Relaxed structures: WIrO4

In WIrO4, every Ir atom was replaced by Nb or Ru. Each began in the structure of WIrO4, and the atoms and the lattice relaxed within its symmetry.

WNbO4 (Pmmm), held on the lattice of WIrO4, relaxed in PBE (VASP):
{"group": "Pmmm", "cell": {"a": 3.026, "b": 6.688, "c": 6.723}, "sites": [["Nb", "1f", 0.5, 0.5, 0], ["Nb", "1g", 0, 0.5, 0.5], ["O", "2m", 0, 0.2915, 0], ["O", "2n", 0, 0.2035, 0.5], ["O", "2s", 0.5, 0, 0.2073], ["O", "2t", 0.5, 0.5, 0.2965], ["W", "1a", 0, 0, 0], ["W", "1d", 0.5, 0, 0.5]]}
